Relaxed structures: ScInSe2

In ScInSe2, every Sc atom was replaced by Al, La or Lu. Each began in the structure of ScInSe2, and the atoms and the lattice relaxed within its symmetry.

LaInSe2 (R3m), relaxed in PBEsol (VASP):
{"group": "R3m", "cell": {"a": 4.332, "c": 22.546}, "sites": [["In", "3a", 0, 0, 0.8291], ["La", "3a", 0, 0, 0.9988], ["Se", "3a", 0, 0, 0.4077], ["Se", "3a", 0, 0, 0.5959]]}

LuInSe2 (R3m), relaxed in PBEsol (VASP):
{"group": "R3m", "cell": {"a": 3.965, "c": 23.213}, "sites": [["In", "3a", 0, 0, 0.832], ["Lu", "3a", 0, 0, 0], ["Se", "3a", 0, 0, 0.402], ["Se", "3a", 0, 0, 0.5976]]}

LuInSe2 (R3m), held on the lattice of ScInSe2, relaxed in r2SCAN (VASP):
{"group": "R3m", "cell": {"a": 3.903, "c": 23.313}, "sites": [["In", "3a", 0, 0, 0.1679], ["Lu", "3a", 0, 0, 0.0001], ["Se", "3a", 0, 0, 0.403], ["Se", "3a", 0, 0, 0.5976]]}

LuInSe2 (R3m), held on the lattice of ScInSe2, relaxed in PBEsol (VASP):
{"group": "R3m", "cell": {"a": 3.827, "c": 22.983}, "sites": [["In", "3a", 0, 0, 0.8324], ["Lu", "3a", 0, 0, 0.9999], ["Se", "3a", 0, 0, 0.404], ["Se", "3a", 0, 0, 0.5952]]}
